Relaxed structures: GaB3N2P2

A uniaxial stress strained a sheet of GaB3N2P2 in its plane, at right angles to a shortest lattice vector. Positive strain is tensile. The atoms and the rest of the lattice relaxed, so that the only stress is the imposed one.

A sheet of GaB3N2P2, -2% uniaxial strain in its plane, at right angles to a shortest lattice vector, relaxed in PBEsol (VASP):
8
Lattice="5.1447 0 0 0 3.0614 0 0 0 16.4206" pbc="T T F"
N 1.476 0 6.464
B 0.142 0 6.843
Ga 2.233 1.531 7.175
P 4.424 1.531 7.474
B 4.709 1.531 9.529
P 1.58 1.531 9.641
B 2.641 0 9.907
N 4.064 0 9.886

A sheet of GaB3N2P2, -2% uniaxial strain in its plane, at right angles to a shortest lattice vector, relaxed in r2SCAN (VASP):
8
Lattice="5.1551 0 0 0 3.0726 0 0 0 16.4206" pbc="T T F"
N 1.474 0 6.471
B 0.143 0 6.838
Ga 2.233 1.536 7.18
P 4.429 1.536 7.452
B 4.724 1.536 9.518
P 1.59 1.536 9.655
B 2.649 0 9.916
N 4.069 0 9.888

A sheet of GaB3N2P2, -1% uniaxial strain in its plane, at right angles to a shortest lattice vector, relaxed in HSE06 (VASP):
8
Lattice="5.1965 0 0 0 3.0606 0 0 0 16.4206" pbc="T T F"
N 1.483 0 6.492
B 0.152 0 6.845
Ga 2.254 1.53 7.184
P 4.467 1.53 7.456
B 4.752 1.53 9.51
P 1.602 1.53 9.65
B 2.678 0 9.906
N 4.096 0 9.875

A sheet of GaB3N2P2, -1% uniaxial strain in its plane, at right angles to a shortest lattice vector, relaxed in PBEsol (VASP):
8
Lattice="5.1972 0 0 0 3.0576 0 0 0 16.4206" pbc="T T F"
N 1.489 0 6.493
B 0.148 0 6.842
Ga 2.26 1.529 7.195
P 4.467 1.529 7.458
B 4.753 1.529 9.514
P 1.596 1.529 9.645
B 2.673 0 9.897
N 4.1 0 9.872

A sheet of GaB3N2P2, -1% uniaxial strain in its plane, at right angles to a shortest lattice vector, relaxed in r2SCAN (VASP):
8
Lattice="5.2077 0 0 0 3.0686 0 0 0 16.4206" pbc="T T F"
N 1.487 0 6.499
B 0.149 0 6.837
Ga 2.261 1.534 7.2
P 4.472 1.534 7.436
B 4.768 1.534 9.504
P 1.607 1.534 9.659
B 2.681 0 9.907
N 4.104 0 9.875

A sheet of GaB3N2P2, +1% uniaxial strain in its plane, at right angles to a shortest lattice vector, relaxed in HSE06 (VASP):
8
Lattice="5.3015 0 0 0 3.0515 0 0 0 16.4206" pbc="T T F"
N 1.506 0 6.538
B 0.165 0 6.846
Ga 2.307 1.526 7.214
P 4.554 1.526 7.429
B 4.835 1.526 9.487
P 1.64 1.526 9.656
B 2.742 0 9.892
N 4.168 0 9.854

A sheet of GaB3N2P2, +1% uniaxial strain in its plane, at right angles to a shortest lattice vector, relaxed in PBEsol (VASP):
8
Lattice="5.3022 0 0 0 3.0491 0 0 0 16.4206" pbc="T T F"
N 1.512 0 6.542
B 0.16 0 6.844
Ga 2.314 1.525 7.226
P 4.554 1.525 7.43
B 4.838 1.525 9.49
P 1.633 1.525 9.652
B 2.737 0 9.883
N 4.171 0 9.85

A sheet of GaB3N2P2, +1% uniaxial strain in its plane, at right angles to a shortest lattice vector, relaxed in r2SCAN (VASP):
8
Lattice="5.3129 0 0 0 3.0603 0 0 0 16.4206" pbc="T T F"
N 1.51 0 6.543
B 0.161 0 6.84
Ga 2.315 1.53 7.226
P 4.56 1.53 7.411
B 4.85 1.53 9.483
P 1.646 1.53 9.663
B 2.745 0 9.894
N 4.176 0 9.856

A sheet of GaB3N2P2, +2% uniaxial strain in its plane, at right angles to a shortest lattice vector, relaxed in HSE06 (VASP):
8
Lattice="5.354 0 0 0 3.0473 0 0 0 16.4206" pbc="T T F"
N 1.517 0 6.559
B 0.171 0 6.848
Ga 2.332 1.524 7.227
P 4.598 1.524 7.417
B 4.874 1.524 9.476
P 1.661 1.524 9.659
N 4.204 0 9.845
B 2.775 0 9.886

A sheet of GaB3N2P2, +2% uniaxial strain in its plane, at right angles to a shortest lattice vector, relaxed in PBEsol (VASP):
8
Lattice="5.3547 0 0 0 3.0447 0 0 0 16.4206" pbc="T T F"
N 1.522 0 6.563
B 0.165 0 6.846
Ga 2.339 1.522 7.238
P 4.597 1.522 7.418
B 4.879 1.522 9.479
P 1.655 1.522 9.655
N 4.209 0 9.842
B 2.771 0 9.877

A sheet of GaB3N2P2, +2% uniaxial strain in its plane, at right angles to a shortest lattice vector, relaxed in r2SCAN (VASP):
8
Lattice="5.3655 0 0 0 3.056 0 0 0 16.4206" pbc="T T F"
N 1.52 0 6.563
B 0.167 0 6.843
Ga 2.341 1.528 7.237
P 4.604 1.528 7.4
B 4.889 1.528 9.473
P 1.669 1.528 9.665
N 4.213 0 9.848
B 2.778 0 9.889

A sheet of GaB3N2P2, +2% uniaxial strain in its plane, at right angles to a shortest lattice vector, other dimensions held, relaxed in HSE06 (VASP):
8
Lattice="5.354 0 0 0 3.0571 0 0 0 16.4206" pbc="T T F"
N 1.518 0 6.565
B 0.171 0 6.851
Ga 2.331 1.529 7.229
P 4.598 1.529 7.416
B 4.875 1.529 9.472
P 1.662 1.529 9.659
N 4.204 0 9.842
B 2.775 0 9.884

A sheet of GaB3N2P2, +2% uniaxial strain in its plane, at right angles to a shortest lattice vector, other dimensions held, relaxed in PBEsol (VASP):
8
Lattice="5.3547 0 0 0 3.0536 0 0 0 16.4206" pbc="T T F"
N 1.523 0 6.568
B 0.165 0 6.848
Ga 2.338 1.527 7.239
P 4.597 1.527 7.417
B 4.879 1.527 9.477
P 1.655 1.527 9.655
N 4.208 0 9.838
B 2.77 0 9.875

A sheet of GaB3N2P2, +2% uniaxial strain in its plane, at right angles to a shortest lattice vector, other dimensions held, relaxed in r2SCAN (VASP):
8
Lattice="5.3655 0 0 0 3.0644 0 0 0 16.4206" pbc="T T F"
N 1.521 0 6.567
B 0.167 0 6.845
Ga 2.339 1.532 7.238
P 4.605 1.532 7.399
B 4.89 1.532 9.47
P 1.669 1.532 9.665
N 4.212 0 9.846
B 2.778 0 9.887
